Crystal record: ScGeSbTe4 (P2)

This crystal was built from ScGeSbTe4 (I-4m2; itself made from GeSb2Te4 by substitution) by rearranging the Ge and Sb atoms into a pattern of space group P2.

How was it computed?
The geometry is from PBEsol (GPAW, 550 eV cutoff) under symmetry constraints. Values from the machine-learned potential PET-OMat-S follow a separate relaxation.

Computing times, on virtual CPUs of a shared server
Method | k-points | One run
PBEsol (GPAW) | 4×4×3 | 5.1 min on 4 CPUs
SCAN (VASP) | 4×4×3 | not given
HSE06 (VASP) | 2×2×2 | not given
PET-OMat-S | n/a | under 1 s on 1 CPU
One run is the wall time to compute the 14-atom cell from scratch, at fixed geometry with those k-points, plus any analysis of its bands, orbitals and charges, which differs between methods.

What does the calculation predict?
Property | PBEsol | PET-OMat-S
Formation energy (eV/atom) | −0.387 | −0.384
Volume per atom (Å³) | 29.29 | 31.46

It has no band gap in PBEsol.

What is known of its stability?
At 0 K, PET-OMat-S finds it unstable, with imaginary vibration at the zone centre (down to 33i cm⁻¹). In PBEsol another ordering, of space group F222, lies 9 meV/atom lower.

Where are the atoms?
The crystal is monoclinic (P2). Its primitive cell in extended XYZ format, in Å:
14
Lattice="-2.9578 -2.953 -5.8679 -2.9301 -2.9253 5.8396 -5.9489 5.9586 0" pbc="T T T"
Sc -3.057 3.062 0
Sc -2.993 -2.89 -0.014
Ge -5.867 5.877 0
Ge -5.802 2.854 -2.934
Sb -5.862 -0.016 -0.014
Sb -2.798 -0.127 2.92
Te -5.949 -2.994 0.07
Te -5.977 3.059 -0.02
Te -5.97 0.179 3.003
Te -2.884 -2.846 -2.879
Te -2.885 0.066 -0.098
Te -8.937 0.104 -0.008
Te -6.058 0.092 -3.032
Te -3.037 -2.999 2.85

Sc has 6 Te at 2.84 to 3.00 Å; Ge has 6 Te at 2.78 to 3.04 Å; Sb has 6 Te at 2.88 to 3.19 Å.